Relaxed structures: BaPb3

The outermost plane of Pb on both faces of a (0001) film of BaPb3 was replaced by In, Sn or Sb. The film has 20 atoms in its cell. They relaxed, at the in-plane lattice that an earlier step gave it.

A (0001) film of BaPb3, about 14 Å thick, relaxed in PBEsol:
20
Lattice="7.2749 0 0 -3.6374 6.3002 0 0 0 24.5081" pbc="T T F"
Ba 3.637 2.1 6.672
Pb 0 2.346 6.713
Pb -1.606 5.127 6.713
Pb 1.606 5.127 6.713
Ba 0 0 9.432
Pb -1.653 3.246 9.434
Pb 1.653 3.246 9.434
Pb 0 6.109 9.434
Pb 0 2.1 12.254
Ba 3.637 2.1 12.254
Pb -1.819 5.25 12.254
Pb 1.819 5.25 12.254
Pb 1.653 0.954 15.074
Pb 5.622 0.954 15.074
Ba 0 4.2 15.076
Pb 3.637 4.391 15.074
Pb 0 1.854 17.795
Ba 3.637 2.1 17.836
Pb -2.031 5.373 17.795
Pb 2.031 5.373 17.795

A (0001) film of BaPb3, about 14 Å thick, with In for the outermost Pb, relaxed in PBEsol:
20
Lattice="7.2749 0 0 -3.6374 6.3002 0 0 0 24.1638" pbc="T T F"
Ba 3.637 2.1 6.461
In 0 2.346 6.578
In -1.606 5.127 6.578
In 1.606 5.127 6.578
Ba 0 0 9.224
Pb -1.628 3.26 9.252
Pb 1.628 3.26 9.252
Pb 0 6.079 9.252
Pb 0 2.1 12.082
Ba 3.637 2.1 12.082
Pb -1.819 5.25 12.082
Pb 1.819 5.25 12.082
Pb 1.628 0.94 14.912
Pb 5.647 0.94 14.912
Ba 0 4.2 14.94
Pb 3.637 4.421 14.912
In 0 1.855 17.586
In -2.031 5.373 17.586
In 2.031 5.373 17.586
Ba 3.637 2.1 17.703

A (0001) film of BaPb3, about 14 Å thick, with Sn for the outermost Pb, relaxed in PBEsol:
20
Lattice="7.2749 0 0 -3.6374 6.3002 0 0 0 24.1638" pbc="T T F"
Ba 3.637 2.1 6.505
Sn 0 2.466 6.647
Sn -1.502 5.067 6.647
Sn 1.502 5.067 6.647
Ba 0 0 9.171
Pb -1.672 3.235 9.304
Pb 1.672 3.235 9.304
Pb 0 6.131 9.304
Pb 0 2.1 12.082
Ba 3.637 2.1 12.082
Pb -1.819 5.25 12.082
Pb 1.819 5.25 12.082
Pb 1.672 0.965 14.859
Pb 5.603 0.965 14.859
Pb 3.637 4.369 14.859
Ba 0 4.2 14.993
Sn 0 1.734 17.517
Sn -2.135 5.433 17.517
Sn 2.135 5.433 17.517
Ba 3.637 2.1 17.659

A (0001) film of BaPb3, about 14 Å thick, with Sb for the outermost Pb, relaxed in PBEsol:
20
Lattice="7.2749 0 0 -3.6374 6.3002 0 0 0 24.1638" pbc="T T F"
Ba 3.637 2.1 6.453
Sb 0 2.439 6.497
Sb -1.525 5.081 6.497
Sb 1.525 5.081 6.497
Ba 0 0 9.014
Pb -1.616 3.267 9.257
Pb 1.616 3.267 9.257
Pb 0 6.066 9.257
Pb 0 2.1 12.082
Ba 3.637 2.1 12.082
Pb -1.819 5.25 12.082
Pb 1.819 5.25 12.082
Pb 1.616 0.933 14.907
Pb 5.659 0.933 14.907
Pb 3.637 4.434 14.907
Ba 0 4.2 15.15
Sb 0 1.761 17.667
Ba 3.637 2.1 17.711
Sb -2.112 5.42 17.667
Sb 2.112 5.42 17.667
